Trigonal Y2SSe2 from first principles

This crystal was built from Bi2SSe2 (R3m) by replacing Bi by Y.

Method
Structure relaxed by r2SCAN+D3(BJ) in the program VASP. Relaxed separately: the hybrid HSE06+D3(BJ) (VASP) and rev-vdW-DF2 (VASP).

Computing times, on virtual CPUs of a shared Intel Xeon server
Method | k-points | One run
r2SCAN+D3(BJ) (VASP) | 7×7×7 | not given
r2SCAN+D3(BJ) (GPAW) | 7×7×7 | 6 min on 8 CPUs
rev-vdW-DF2 (VASP) | 7×7×7 | not given
r2SCAN+rVV10 (VASP) | 7×7×7 | not given
DD-RSH-CAM (VASP) | 4×4×4 | not given
HSE06+D3(BJ) (VASP) | 4×4×4 | not given
One run is the wall time to compute the 5-atom cell from scratch, at fixed geometry with those k-points, plus any analysis of its bands, orbitals and charges, which differs between methods. One run of DD-RSH-CAM (VASP) leaves out the run for its permittivity. Semilocal runs correct the energies, forces and stresses of HSE06+D3(BJ) (VASP) for a coarse k-mesh, and a single run's time leaves them out.

The formation energy's elemental references include the S8 molecule. HSE06+D3(BJ) (VASP): In tests on layered crystals, this functional made a layer's own lattice about 1% too small, and put the layers about 3% too close. The HSE06+D3(BJ) k-mesh is coarse, which can put its gap about 0.05 eV off.

Structure
The crystal is trigonal (R3m). Its primitive cell in extended XYZ format, in Å:
5
Lattice="-4.0908 0 0 2.0454 -3.5427 0 2.0454 1.1809 9.4164" pbc="T T T"
S 0 0 4.912
Se 2.045 -1.181 8.041
Se -2.045 -1.181 1.871
Y 0 0 0.006
Y 0 -2.362 3.762

Stability
At 0 K, rev-vdW-DF2 finds no imaginary vibration at the zone centre.

Properties
Band gap (eV): r2SCAN+D3(BJ) gives 2.40, HSE06+D3(BJ) gives 2.66, rev-vdW-DF2 gives 1.90
Formation energy (eV/atom): r2SCAN+D3(BJ) gives −2.230, HSE06+D3(BJ) gives −2.224, rev-vdW-DF2 gives −1.976
Volume per atom (Å³): r2SCAN+D3(BJ) gives 27.29, HSE06+D3(BJ) gives 25.88, rev-vdW-DF2 gives 27.12
Bulk modulus (GPa): r2SCAN+D3(BJ) gives 33, rev-vdW-DF2 gives 32
Harmonic-mean electron mass (m_e): r2SCAN+D3(BJ) gives 0.722, HSE06+D3(BJ) gives 0.634, rev-vdW-DF2 gives 0.668

In r2SCAN+D3(BJ) the gap is indirect; the valence edge is mainly Se p and S p; the conduction edge is mainly Y d. VdW-DF2 in the program VASP disagrees on the volume per atom, giving 29.77 Å³.